Relaxed structures: NbPtSi

In NbPtSi, a fraction x of the Nb atoms was replaced by Ta. Every composition used one cell of 12 atoms with 4 of these sites, and the atoms and the lattice relaxed.

TaNb3Pt4Si4 (Pm), relaxed in PBEsol (VASP):
{"group": "Pm", "cell": {"a": 6.396, "b": 3.814, "c": 7.356, "beta": 90.03}, "sites": [["Nb", "1a", 0.4734, 0, 0.6649], ["Nb", "1a", 0.9732, 0, 0.8337], ["Nb", "1b", 0.0273, 0.5, 0.1659], ["Pt", "1a", 0.3494, 0, 0.0667], ["Pt", "1a", 0.8465, 0, 0.4334], ["Pt", "1b", 0.1521, 0.5, 0.5646], ["Pt", "1b", 0.6506, 0.5, 0.9359], ["Si", "1a", 0.231, 0, 0.3744], ["Si", "1a", 0.7334, 0, 0.1245], ["Si", "1b", 0.2675, 0.5, 0.8738], ["Si", "1b", 0.7689, 0.5, 0.6274], ["Ta", "1b", 0.5268, 0.5, 0.3348]]}

TaNbPt2Si2 (Pmn21), relaxed in PBEsol (VASP):
{"group": "Pmn2_1", "cell": {"a": 3.811, "b": 6.393, "c": 7.359}, "sites": [["Nb", "2a", 0, 0.2767, 0.6646], ["Pt", "2a", 0, 0.4013, 0.0665], ["Pt", "2a", 0, 0.9028, 0.434], ["Si", "2a", 0, 0.0179, 0.1259], ["Si", "2a", 0, 0.5188, 0.3742], ["Ta", "2a", 0, 0.7764, 0.8347]]}

Ta3NbPt4Si4 (Pm), relaxed in PBEsol (VASP):
{"group": "Pm", "cell": {"a": 6.391, "b": 3.809, "c": 7.362, "beta": 90.02}, "sites": [["Nb", "1a", 0.9738, 0, 0.8352], ["Pt", "1a", 0.3479, 0, 0.0679], ["Pt", "1a", 0.8468, 0, 0.4318], ["Pt", "1b", 0.1533, 0.5, 0.5658], ["Pt", "1b", 0.6507, 0.5, 0.9339], ["Si", "1a", 0.2309, 0, 0.3746], ["Si", "1a", 0.732, 0, 0.1244], ["Si", "1b", 0.2679, 0.5, 0.8738], ["Si", "1b", 0.7698, 0.5, 0.627], ["Ta", "1a", 0.474, 0, 0.6642], ["Ta", "1b", 0.0264, 0.5, 0.1651], ["Ta", "1b", 0.5265, 0.5, 0.3361]]}

TaPtSi (Pnma), relaxed in r2SCAN (VASP):
{"group": "Pnma", "cell": {"a": 6.442, "b": 3.805, "c": 7.4}, "sites": [["Pt", "4c", 0.1527, 0.25, 0.431], ["Si", "4c", 0.2291, 0.75, 0.626], ["Ta", "4c", 0.0254, 0.25, 0.8384]]}

TaPtSi (Pnma), relaxed in PBEsol (VASP):
{"group": "Pnma", "cell": {"a": 6.388, "b": 3.806, "c": 7.367}, "sites": [["Pt", "4c", 0.1528, 0.25, 0.4321], ["Si", "4c", 0.2308, 0.75, 0.6256], ["Ta", "4c", 0.0259, 0.25, 0.8361]]}
